Relaxed structures: MgAu

Films of MgAu with (110) faces were cut to different thicknesses. Each has the bulk's composition, and bare surfaces. The in-plane lattice was held at the bulk's, and all atoms relaxed.

The (110) surface of MgAu (Pm-3m), 4.6 Å film, relaxed in PBEsol (GPAW):
4
Lattice="3.2606 0 0 0 4.6111 0 0 0 15.3057" pbc="T T F"
Mg 1.63 0 6.405
Au 0 2.306 6.65
Au 0 0 8.656
Mg 1.63 2.306 8.901
